Computed properties of Na4Mg3ZnAs4 (I-42m)

Na4Mg3ZnAs4 was derived from NaMgAs (P4/nmm) by replacing 25% of the Mg by Zn in an ordered pattern.

The geometry is from PBEsol (VASP, 450 eV cutoff) under symmetry constraints. Single-point runs followed with the hybrid PBE0@PBE (GPAW). Values from the machine-learned potential PET-OMAD-S follow a separate relaxation.

Computing times, on virtual CPUs of a shared Intel Xeon server
Method | k-points | One run
PBEsol (VASP) | 4×4×4 | not given
PBE0@PBE (GPAW) | 3×3×3 | 3 min on 4 CPUs
PET-OMAD-S | n/a | under 1 s on 1 CPU
One run is the wall time to compute the 12-atom cell from scratch, at fixed geometry with those k-points, plus any analysis of its bands, orbitals and charges, which differs between methods.

The thermal expansion is from quasi-harmonic theory to first order, for the perfect crystal. Against 85 measured crystals, PBEsol's mean coefficient was typically 8% off in insulators and 12% in metals, mostly too low, and one time in ten a quarter off or more. The phonons were computed in supercells, with k-meshes of their own. The learned potential's expansion is only a rough guide: typically 10% off PBEsol's, and at times a third or more.

The crystal is tetragonal (I-42m). Its primitive cell in extended XYZ format, in Å:
12
Lattice="-4.3066 4.3066 0 -4.3066 -4.3066 0 4.3066 0 7.1114" pbc="T T T"
Na -6.46 0.088 2.579
Na -2.153 -0.088 2.579
Na -0.088 2.153 4.532
Na 0.088 -2.153 4.532
Zn -2.153 -2.153 0
Mg -2.153 2.153 0
Mg 0 0 0
Mg -4.307 0 0
As 2.153 -0.04 5.559
As -2.153 0.04 5.559
As -4.267 -2.153 1.552
As -4.346 2.153 1.552

Band gap (eV): PBEsol gives 0.82, PBE0@PBE gives 2.14
Formation energy (eV/atom): PBEsol gives −0.568, PET-OMAD-S gives −0.570
Volume per atom (Å³): PBEsol gives 21.98, PET-OMAD-S gives 22.05
Mean linear thermal expansion coefficient at 300 K (10⁻⁶/K): PBEsol gives 22.4, PET-OMAD-S gives 24.3

In PBEsol the gap is direct in this ordered cell; the valence edge is mainly As p; the conduction edge is mainly As s and Na s.

At 0 K, PBEsol finds no imaginary vibration at the zone centre.